Ba3CaFe2Se9 (P3m1)

This crystal was built from Ba3CaRu2O9 (P-3m1) by replacing Ru by Fe, then replacing O by Se.

Method
We optimised the atoms and lattice with plane-wave PBEsol in our DFT code, keeping the symmetry. For comparison we relaxed it with the hybrid HSE06 (our DFT code).

Computing times, on virtual CPUs of a shared AMD EPYC server
Method | k-points | One run
PBEsol (our DFT code) | 5×5×4 | 3.1 min on 1 CPU
r2SCAN (our DFT code) | 5×5×4 | 1.7 min on 2 CPUs
rMS-RPBEl (VASP) | 5×5×4 | not given
HSE06 (our DFT code) | 5×5×4 | 2.2 min on 16 CPUs
HISS (our DFT code) | 5×5×4 | 3.2 min on 16 CPUs
HSE06 (VASP) | 3×3×2 | not given
One run is the wall time to compute the 15-atom cell from scratch, at fixed geometry with those k-points, plus any analysis of its bands, orbitals and charges, which differs between methods.

The cell's proportions changed by 27% as it relaxed. A machine-learned potential finds that this structure, once disturbed, distorts and gains at least 126 meV per atom. The relaxed crystal lies within 0.1 Å of the higher symmetry P-3m1. In a test of crystals so near a higher symmetry, about one in twenty had stopped over 1 meV per atom short of its minimum. HSE06 tends to make a metal's bands too wide and its moments too large, so a GGA is often nearer to measurement. The density of states is a broadened average over interpolated bands, and can be 20% or more from the value at the Fermi level itself. Bulk Ba3CaFe2Se9 was computed with one antiparallel order, which can lower its symmetry. At its relaxed geometry under PBEsol, the parallel order ends about 35 meV per magnetic atom lower, so the moment, gap and stability given are not the ground state's.

Structure
The crystal is trigonal (P3m1). Its primitive cell in fractional coordinates:
a, b, c = 6.644, 6.644, 10.463 Å; α, β, γ = 90°, 90°, 120°
Se 0.5017 0.0034 0.9983
Se 0.9966 0.4983 0.9983
Se 0.5017 0.4983 0.9983
Se 0.1628 0.8372 0.7084
Se 0.8392 0.1608 0.2919
Se 0.1628 0.3256 0.7084
Se 0.8392 0.6784 0.2919
Se 0.6744 0.8372 0.7084
Se 0.3216 0.1608 0.2919
Ca 0 0 0.5015
Fe 0.3333 0.6667 0.8359
Fe 0.6667 0.3333 0.1755
Ba 0 0 0.9975
Ba 0.3333 0.6667 0.248
Ba 0.6667 0.3333 0.7461

Stability
At 0 K, PBEsol finds it unstable in this magnetic order, though r2SCAN in our DFT code finds no imaginary vibration at the zone centre.

Properties
Property | Method and value
Formation energy (eV/atom) | PBEsol gives −1.012, HSE06 gives −1.147
Spin moment per atom (μB) | PBEsol gives 0.00, HSE06 gives 0.02
Volume per atom (Å³) | PBEsol gives 26.66, HSE06 gives 28.45
Density of states within 0.4 eV of E_F (states/eV per atom) | PBEsol gives 0.71, HSE06 gives 0.31

It has no band gap in PBEsol, and the states at the Fermi level are mainly Se p and Fe d. It has none in HSE06 or HISS either. PBEsol+DMFT in the program w2dynamics has no result, as it moved more charge than its fixed density allows.